Magnetic moments of Co3P2O9 (I4cm)

The starting structure is that of Zn2VP2O9 (I4cm), with V replaced by Co, and Zn replaced by Co.

Method
VASP relaxed the atoms and the lattice in PBE+U, with PBE PAW potentials (O, P, Co), a 520 eV cutoff, Gaussian smearing of 0.05 eV, U = 3.32 eV on Co d and 4×4×4 k-points along the computed cell's own vectors. r2SCAN was run once at that geometry, with no U, from the same starting spins. The spins are collinear and spin–orbit coupling is left out, so no moment has an orbital part. An atom's moment is the part within a sphere round it, so the atoms' moments needn't add up to the cell's. In a test, such moments on V to Ni lay typically 0.2 to 0.4 μB from measured ordered moments. In a test, a search of spin orders like the one below ended with antiparallel spins for three in four known antiferromagnets, and with parallel ones for seven in eight ferromagnets.

Computing times, on virtual CPUs of a shared server
Method | k-points | Work | Runs | Total CPU time
PBE+U (VASP) | 4×4×4 | 1 cell of 28 atoms, relaxed | 19 | 38 h
r2SCAN (VASP) | 4×4×4 | 1 cell of 28 atoms, fixed geometry | 1 | 2.2 h
A total includes any relaxation, mostly from another method's geometry, and further runs for band edges, spin states, other properties or references, whose cells and meshes can differ.

A machine-learned potential finds that the relaxed structure, once disturbed, distorts and gains about 15 meV per atom or more. In a metal, r2SCAN tends to overstate moments. The PBE+U formation energy is against the pure elements, each relaxed by the same method but with no U on Co. It includes the fitted corrections of Wang et al. (2021) that the Materials Project uses: −0.687 eV for each O and −1.638 eV for each Co. In a test on known compounds, such values lay typically 0.05 eV per atom from measured enthalpies, and over 0.18 in one case of ten. It doesn't show whether the crystal is stable against other compounds.

Results
Property | Method and value
Net spin moment of the 28-atom cell | PBE+U gives 6.00 μB, r2SCAN gives 6.00 μB
Formation energy | PBE+U gives −1.956 eV/atom
Volume | PBE+U gives 13.25 Å³ per atom

In PBE+U the state given has antiparallel spins that don't cancel, and no gap or one of under 0.1 eV. Its spins started with sizes of 4 μB on Co. The crystal was first relaxed from a start with parallel spins, and two other patterns of signs were then tried at that geometry. The lower lay 12 meV per atom of Co below the first state, so it was relaxed in its turn and is the one given. The first had parallel spins, with a net moment of 19.52 μB for this cell. An order that wasn't tried may lie lower. The relaxation kept the symmetry of the atoms and their starting spins. Any distortions of under 0.02 Å were then averaged out.

Structure
The crystal is tetragonal (I4cm). Its 28-atom cell in extended XYZ format, in Å:
28
Lattice="-4.5539 4.5539 4.4736 4.5539 -4.5539 4.4736 4.5539 4.5539 -4.4736" pbc="T T T"
O 0 0 0.627
O -0.917 3.637 2.398
O 2.978 3.291 3.043
O 1.263 1.575 3.043
O 2.978 5.817 -1.431
O 0 0 5.1
O 3.291 2.978 -1.431
O 3.145 1.409 4.805
O 5.47 -0.917 2.398
O -2.978 5.817 3.043
O -1.409 3.145 4.805
O 3.291 -2.978 3.043
O 1.575 -1.263 3.043
O 0.917 5.47 2.398
O 5.817 2.978 3.043
O 3.637 0.917 2.398
O 1.409 3.145 0.331
O 5.963 1.409 0.331
P 6.327 1.773 -1.085
P 2.781 1.773 3.388
P 1.773 2.781 -1.085
P -1.773 2.781 3.388
Co 0 0 3.464
Co 0 0 7.938
Co -1.094 5.648 2.181
Co 3.459 -1.094 2.181
Co 5.648 1.094 2.181
Co 1.094 3.459 2.181

Spin moments in μB, in the same order of atoms:
PBE+U: −0.55 0.10 0.02 0.02 0.02 −0.55 0.02 0.08 0.10 0.02 0.08 0.02 0.02 0.10 0.02 0.10 0.08 0.08 0.01 0.01 0.01 0.01 −2.53 −2.53 2.82 2.82 2.82 2.82
r2SCAN: −0.66 0.12 0.03 0.03 0.03 −0.66 0.03 0.09 0.12 0.03 0.09 0.03 0.03 0.12 0.03 0.12 0.09 0.09 0.01 0.01 0.01 0.01 −2.50 −2.50 2.83 2.83 2.83 2.83